Relaxed structures: V2Rh9Al

In V2Rh9Al, one Al atom in 4 was replaced by Zn or In. All runs used one cell of 48 atoms, in which the atoms and the lattice relaxed.

V2Rh9Al (P4/mmm), relaxed in r2SCAN+SOC:
{"group": "P4/mmm", "cell": {"a": 3.783, "c": 11.347}, "sites": [["Al", "1a", 0, 0, 0], ["Rh", "1c", 0.5, 0.5, 0], ["Rh", "2e", 0, 0.5, 0.5], ["Rh", "2h", 0.5, 0.5, 0.3359], ["Rh", "4i", 0, 0.5, 0.1716], ["V", "2g", 0, 0, 0.328]]}

V2Rh9Al (P4/mmm), relaxed in HSE06:
{"group": "P4/mmm", "cell": {"a": 3.765, "c": 11.273}, "sites": [["Al", "1a", 0, 0, 0], ["Rh", "1c", 0.5, 0.5, 0], ["Rh", "2e", 0, 0.5, 0.5], ["Rh", "2h", 0.5, 0.5, 0.3361], ["Rh", "4i", 0, 0.5, 0.1721], ["V", "2g", 0, 0, 0.3275]]}

V2Rh9Al (P4/mmm), relaxed in HISS:
{"group": "P4/mmm", "cell": {"a": 3.754, "c": 11.22}, "sites": [["Al", "1a", 0, 0, 0], ["Rh", "1c", 0.5, 0.5, 0], ["Rh", "2e", 0, 0.5, 0.5], ["Rh", "2h", 0.5, 0.5, 0.3358], ["Rh", "4i", 0, 0.5, 0.172], ["V", "2g", 0, 0, 0.3276]]}

Zn substituting for Al in V2Rh9Al (P4/mmm), 1 in 4, relaxed in r2SCAN:
{"group": "I4/mmm", "cell": {"a": 7.563, "c": 22.707}, "sites": [["Al", "2b", 0, 0, 0.5], ["Al", "4c", 0, 0.5, 0], ["Rh", "8h", 0.2486, 0.2486, 0.5], ["Rh", "16m", 0.2498, 0.2498, 0.1681], ["Rh", "16n", 0, 0.2498, 0.4139], ["Rh", "16n", 0, 0.2499, 0.2501], ["Rh", "16n", 0, 0.2507, 0.086], ["V", "4e", 0, 0, 0.164], ["V", "4e", 0, 0, 0.3355], ["V", "8g", 0, 0.5, 0.1637], ["Zn", "2a", 0, 0, 0]]}

Zn substituting for Al in V2Rh9Al (P4/mmm), 1 in 4, relaxed in PBEsol:
{"group": "I4/mmm", "cell": {"a": 7.524, "c": 22.615}, "sites": [["Al", "2b", 0, 0, 0.5], ["Al", "4c", 0, 0.5, 0], ["Rh", "8h", 0.2491, 0.2491, 0.5], ["Rh", "16m", 0.2499, 0.2499, 0.1681], ["Rh", "16n", 0, 0.2499, 0.4139], ["Rh", "16n", 0, 0.2499, 0.2501], ["Rh", "16n", 0, 0.2505, 0.0861], ["V", "4e", 0, 0, 0.1642], ["V", "4e", 0, 0, 0.3354], ["V", "8g", 0, 0.5, 0.164], ["Zn", "2a", 0, 0, 0]]}

Zn substituting for Al in V2Rh9Al (P4/mmm), 1 in 4, relaxed in r2SCAN+SOC:
{"group": "I4/mmm", "cell": {"a": 7.564, "c": 22.705}, "sites": [["Al", "2b", 0, 0, 0.5], ["Al", "4c", 0, 0.5, 0], ["Rh", "8h", 0.2487, 0.2487, 0.5], ["Rh", "16m", 0.2498, 0.2498, 0.1681], ["Rh", "16n", 0, 0.2498, 0.414], ["Rh", "16n", 0, 0.2499, 0.2501], ["Rh", "16n", 0, 0.2506, 0.0859], ["V", "4e", 0, 0, 0.164], ["V", "4e", 0, 0, 0.3355], ["V", "8g", 0, 0.5, 0.1637], ["Zn", "2a", 0, 0, 0]]}

Zn substituting for Al in V2Rh9Al (P4/mmm), 1 in 4, relaxed in HSE06:
{"group": "I4/mmm", "cell": {"a": 7.529, "c": 22.563}, "sites": [["Al", "2b", 0, 0, 0.5], ["Al", "4c", 0, 0.5, 0], ["Rh", "8h", 0.2477, 0.2477, 0.5], ["Rh", "16m", 0.2498, 0.2498, 0.1682], ["Rh", "16n", 0, 0.2497, 0.4136], ["Rh", "16n", 0, 0.2498, 0.2501], ["Rh", "16n", 0, 0.251, 0.0863], ["V", "4e", 0, 0, 0.1635], ["V", "4e", 0, 0, 0.3356], ["V", "8g", 0, 0.5, 0.1634], ["Zn", "2a", 0, 0, 0]]}

Zn substituting for Al in V2Rh9Al (P4/mmm), 1 in 4, relaxed in HISS:
{"group": "I4/mmm", "cell": {"a": 7.512, "c": 22.435}, "sites": [["Al", "2b", 0, 0, 0.5], ["Al", "4c", 0, 0.5, 0], ["Rh", "8h", 0.2477, 0.2477, 0.5], ["Rh", "16m", 0.2498, 0.2498, 0.168], ["Rh", "16n", 0, 0.2497, 0.4137], ["Rh", "16n", 0, 0.2498, 0.2501], ["Rh", "16n", 0, 0.251, 0.0862], ["V", "4e", 0, 0, 0.1636], ["V", "4e", 0, 0, 0.3355], ["V", "8g", 0, 0.5, 0.1633], ["Zn", "2a", 0, 0, 0]]}

In substituting for Al in V2Rh9Al (P4/mmm), 1 in 4, relaxed in r2SCAN:
{"group": "I4/mmm", "cell": {"a": 7.58, "c": 22.8}, "sites": [["Al", "2b", 0, 0, 0.5], ["Al", "4c", 0, 0.5, 0], ["In", "2a", 0, 0, 0], ["Rh", "8h", 0.2432, 0.2432, 0.5], ["Rh", "16m", 0.2499, 0.2499, 0.3315], ["Rh", "16n", 0, 0.249, 0.413], ["Rh", "16n", 0, 0.2498, 0.25], ["Rh", "16n", 0, 0.2541, 0.0874], ["V", "4e", 0, 0, 0.1638], ["V", "4e", 0, 0, 0.3352], ["V", "8g", 0, 0.5, 0.1646]]}

In substituting for Al in V2Rh9Al (P4/mmm), 1 in 4, relaxed in PBEsol:
{"group": "I4/mmm", "cell": {"a": 7.542, "c": 22.702}, "sites": [["Al", "2b", 0, 0, 0.5], ["Al", "4c", 0, 0.5, 0], ["In", "2a", 0, 0, 0], ["Rh", "8h", 0.2436, 0.2436, 0.5], ["Rh", "16m", 0.2499, 0.2499, 0.3315], ["Rh", "16n", 0, 0.2491, 0.413], ["Rh", "16n", 0, 0.2498, 0.25], ["Rh", "16n", 0, 0.2538, 0.0874], ["V", "4e", 0, 0, 0.1641], ["V", "4e", 0, 0, 0.3351], ["V", "8g", 0, 0.5, 0.1648]]}

In substituting for Al in V2Rh9Al (P4/mmm), 1 in 4, relaxed in r2SCAN+SOC:
{"group": "I4/mmm", "cell": {"a": 7.582, "c": 22.795}, "sites": [["Al", "2b", 0, 0, 0.5], ["Al", "4c", 0, 0.5, 0], ["In", "2a", 0, 0, 0], ["Rh", "8h", 0.2433, 0.2433, 0.5], ["Rh", "16m", 0.2499, 0.2499, 0.3315], ["Rh", "16n", 0, 0.249, 0.4131], ["Rh", "16n", 0, 0.2498, 0.25], ["Rh", "16n", 0, 0.2541, 0.0874], ["V", "4e", 0, 0, 0.1638], ["V", "4e", 0, 0, 0.3352], ["V", "8g", 0, 0.5, 0.1646]]}

In substituting for Al in V2Rh9Al (P4/mmm), 1 in 4, relaxed in HSE06:
{"group": "I4/mmm", "cell": {"a": 7.545, "c": 22.658}, "sites": [["Al", "2b", 0, 0, 0.5], ["Al", "4c", 0, 0.5, 0], ["In", "2a", 0, 0, 0], ["Rh", "8h", 0.243, 0.243, 0.5], ["Rh", "16m", 0.2499, 0.2499, 0.3314], ["Rh", "16n", 0, 0.2491, 0.4129], ["Rh", "16n", 0, 0.2497, 0.2501], ["Rh", "16n", 0, 0.2541, 0.0877], ["V", "4e", 0, 0, 0.1635], ["V", "4e", 0, 0, 0.3355], ["V", "8g", 0, 0.5, 0.1644]]}

In substituting for Al in V2Rh9Al (P4/mmm), 1 in 4, relaxed in HISS:
{"group": "I4/mmm", "cell": {"a": 7.527, "c": 22.533}, "sites": [["Al", "2b", 0, 0, 0.5], ["Al", "4c", 0, 0.5, 0], ["In", "2a", 0, 0, 0], ["Rh", "8h", 0.2432, 0.2432, 0.5], ["Rh", "16m", 0.25, 0.25, 0.3316], ["Rh", "16n", 0, 0.2491, 0.4129], ["Rh", "16n", 0, 0.2497, 0.2501], ["Rh", "16n", 0, 0.2541, 0.0876], ["V", "4e", 0, 0, 0.1636], ["V", "4e", 0, 0, 0.3355], ["V", "8g", 0, 0.5, 0.1644]]}
